Relaxed structures: Pd3P

A uniaxial stress strained Pd3P along [010]. Positive strain is tensile. The atoms and the rest of the lattice relaxed, so that the only stress is the imposed one.

Pd3P (Pnma), -1.6% uniaxial strain along [010], relaxed in r2SCAN (VASP):
{"group": "Pnma", "cell": {"a": 6.088, "b": 7.363, "c": 5.222}, "sites": [["P", "4c", 0.1188, 0.75, 0.5397], ["Pd", "4c", 0.0288, 0.25, 0.8718], ["Pd", "8d", 0.1729, 0.0625, 0.3373]]}

Pd3P (Pnma), -1.6% uniaxial strain along [010], relaxed in PBEsol (VASP):
{"group": "Pnma", "cell": {"a": 6.112, "b": 7.27, "c": 5.118}, "sites": [["P", "4c", 0.1192, 0.75, 0.5422], ["Pd", "4c", 0.0283, 0.25, 0.8764], ["Pd", "8d", 0.1745, 0.0611, 0.3416]]}

Pd3P (Pnma), -0.8% uniaxial strain along [010], relaxed in r2SCAN (VASP):
{"group": "Pnma", "cell": {"a": 6.044, "b": 7.423, "c": 5.23}, "sites": [["P", "4c", 0.1187, 0.75, 0.5401], ["Pd", "4c", 0.0279, 0.25, 0.8703], ["Pd", "8d", 0.173, 0.063, 0.336]]}

Pd3P (Pnma), -0.8% uniaxial strain along [010], relaxed in PBEsol (VASP):
{"group": "Pnma", "cell": {"a": 6.058, "b": 7.329, "c": 5.131}, "sites": [["P", "4c", 0.119, 0.75, 0.5421], ["Pd", "4c", 0.027, 0.25, 0.8752], ["Pd", "8d", 0.1747, 0.0615, 0.34]]}

Pd3P (Pnma), +0.8% uniaxial strain along [010], relaxed in r2SCAN (VASP):
{"group": "Pnma", "cell": {"a": 5.968, "b": 7.543, "c": 5.238}, "sites": [["P", "4c", 0.1184, 0.75, 0.5415], ["Pd", "4c", 0.0263, 0.25, 0.8674], ["Pd", "8d", 0.1732, 0.064, 0.3337]]}

Pd3P (Pnma), +0.8% uniaxial strain along [010], relaxed in PBEsol (VASP):
{"group": "Pnma", "cell": {"a": 5.973, "b": 7.447, "c": 5.143}, "sites": [["P", "4c", 0.1185, 0.75, 0.543], ["Pd", "4c", 0.0253, 0.25, 0.8728], ["Pd", "8d", 0.1749, 0.0622, 0.3374]]}

Pd3P (Pnma), +1.6% uniaxial strain along [010], relaxed in r2SCAN (VASP):
{"group": "Pnma", "cell": {"a": 5.935, "b": 7.603, "c": 5.239}, "sites": [["P", "4c", 0.1183, 0.75, 0.5424], ["Pd", "4c", 0.0257, 0.25, 0.8661], ["Pd", "8d", 0.1733, 0.0644, 0.3327]]}

Pd3P (Pnma), +1.6% uniaxial strain along [010], relaxed in PBEsol (VASP):
{"group": "Pnma", "cell": {"a": 5.935, "b": 7.507, "c": 5.147}, "sites": [["P", "4c", 0.1183, 0.75, 0.5438], ["Pd", "4c", 0.0246, 0.25, 0.8714], ["Pd", "8d", 0.1751, 0.0625, 0.3364]]}

Pd3P (Pnma), +1.6% uniaxial strain along [010], other dimensions held, relaxed in r2SCAN (VASP):
{"group": "Pnma", "cell": {"a": 6.005, "b": 7.603, "c": 5.235}, "sites": [["P", "4c", 0.1186, 0.75, 0.5427], ["Pd", "4c", 0.0278, 0.25, 0.8657], ["Pd", "8d", 0.172, 0.0648, 0.333]]}

Pd3P (Pnma), +1.6% uniaxial strain along [010], other dimensions held, relaxed in PBEsol (VASP):
{"group": "Pnma", "cell": {"a": 6.011, "b": 7.507, "c": 5.14}, "sites": [["P", "4c", 0.1188, 0.75, 0.5444], ["Pd", "4c", 0.0267, 0.25, 0.871], ["Pd", "8d", 0.1739, 0.0629, 0.3372]]}
